Crystal record: Cu5Fe (Cmmm)

This crystal was built from Mn5Fe (Cmmm) by replacing Mn by Cu.

Method
The geometry is from r2SCAN (500 eV cutoff) under symmetry constraints. Values from the hybrid HSE06, PBEsol and the machine-learned potential PET-OMat-S follow a separate relaxation.

Computing times, on virtual CPUs of a shared AMD EPYC server
Method | k-points | One run
r2SCAN | 12×12×12 | 2 min on 2 CPUs
PBEsol | 12×12×12 | 62 s on 2 CPUs
r2SCAN (second run) | 12×12×12 | 87 s on 2 CPUs
HSE06 | 10×10×10 | 53 s on 16 CPUs
HSE12s | 10×10×10 | 61 s on 16 CPUs
PET-OMat-S | n/a | under 1 s on 1 CPU
One run is the wall time to compute the 6-atom cell from scratch, at fixed geometry with those k-points, plus any analysis of its bands, orbitals and charges, which differs between methods.

r2SCAN tends to overstate a metal's moments. HSE06 tends to make a metal's bands too wide and its moments too large, so a GGA is often nearer to measurement. The density of states is a broadened average over interpolated bands, and can be 20% or more from the value at the Fermi level itself. Bulk Cu5Fe was computed with parallel spins. At its relaxed geometry under PBEsol, the lower of two antiparallel starts ends about 40 meV per magnetic atom higher, and no other order was tried.

Structure
Orthorhombic, Cmmm (No. 65), with a = 3.601 Å, b = 10.976 Å, c = 3.543 Å
Cu 2a (0, 0, 0), 4i (0, 0.3322, 0), 4j (0, 0.1673, 1/2)
Fe 2c (0, 1/2, 1/2)

Properties
Property | r2SCAN | HSE06 | PBEsol | PET-OMat-S
Formation energy (eV/atom) | 0.112 | 0.064 | 0.129 | 0.115
Spin moment per atom (μB) | 0.52 | 0.57 | 0.45 | n/a
Volume per atom (Å³) | 11.67 | 12.37 | 11.39 | 11.88
Bulk modulus (GPa) | 159 | n/a | 168 | 141
Density of states at E_F (states/eV per atom) | 0.48 | 0.26 | 0.79 | n/a
Shear modulus (GPa) | 56 | n/a | 59 | 47
Debye temperature from elasticity (K) | 370 | n/a | 377 | 340
Highest phonon at Γ (cm⁻¹) | n/a | n/a | 266 | 256

It has no band gap in r2SCAN, and the states at the Fermi level are mainly Fe d and Cu d. It has none in HSE06 or HSE12s either.

Experiment
The measured ordered moment of Fe is 1.5 μB at 5 K (Gorria et al., 2004; on samples of about this composition whose sites are disordered; it includes the orbital moment), while r2SCAN gives 3.13 μB.

Stability
At 0 K, PBEsol finds no imaginary vibration at the zone centre. In r2SCAN it is unstable against its elements.